Relaxed structures: Fe5Co6Ga

In Fe5Co6Ga, every Ga atom was replaced by In or Pb. Each began in the structure of Fe5Co6Ga, and the atoms and the lattice relaxed within its symmetry.

Fe5Co6In (Immm), spin-polarized, relaxed in r2SCAN:
{"group": "Immm", "cell": {"a": 4.071, "b": 5.803, "c": 12.222}, "sites": [["Co", "4h", 0, 0.2697, 0.5], ["Co", "8l", 0, 0.2401, 0.1731], ["Fe", "2a", 0, 0, 0], ["Fe", "4i", 0, 0, 0.3339], ["Fe", "4j", 0, 0.5, 0.3322], ["In", "2d", 0, 0.5, 0]]}

Fe5Co6Pb (Immm), spin-polarized, relaxed in r2SCAN:
{"group": "Immm", "cell": {"a": 4.099, "b": 5.878, "c": 12.344}, "sites": [["Co", "4h", 0, 0.2739, 0.5], ["Co", "8l", 0, 0.2382, 0.1739], ["Fe", "2a", 0, 0, 0], ["Fe", "4i", 0, 0, 0.3312], ["Fe", "4j", 0, 0.5, 0.3319], ["Pb", "2d", 0, 0.5, 0]]}

Fe5Co6Pb (Immm), held on the lattice of Fe5Co6Ga, spin-polarized, relaxed in PBEsol:
{"group": "Immm", "cell": {"a": 3.971, "b": 5.614, "c": 11.921}, "sites": [["Co", "4h", 0, 0.2747, 0.5], ["Co", "8l", 0, 0.2383, 0.1737], ["Fe", "2a", 0, 0, 0], ["Fe", "4i", 0, 0, 0.3325], ["Fe", "4j", 0, 0.5, 0.331], ["Pb", "2d", 0, 0.5, 0]]}

Fe5Co6Pb (Immm), held on the lattice of Fe5Co6Ga, spin-polarized, relaxed in r2SCAN:
{"group": "Immm", "cell": {"a": 4.016, "b": 5.691, "c": 12.056}, "sites": [["Co", "4h", 0, 0.2722, 0.5], ["Co", "8l", 0, 0.2391, 0.1736], ["Fe", "2a", 0, 0, 0], ["Fe", "4i", 0, 0, 0.3323], ["Fe", "4j", 0, 0.5, 0.3315], ["Pb", "2d", 0, 0.5, 0]]}
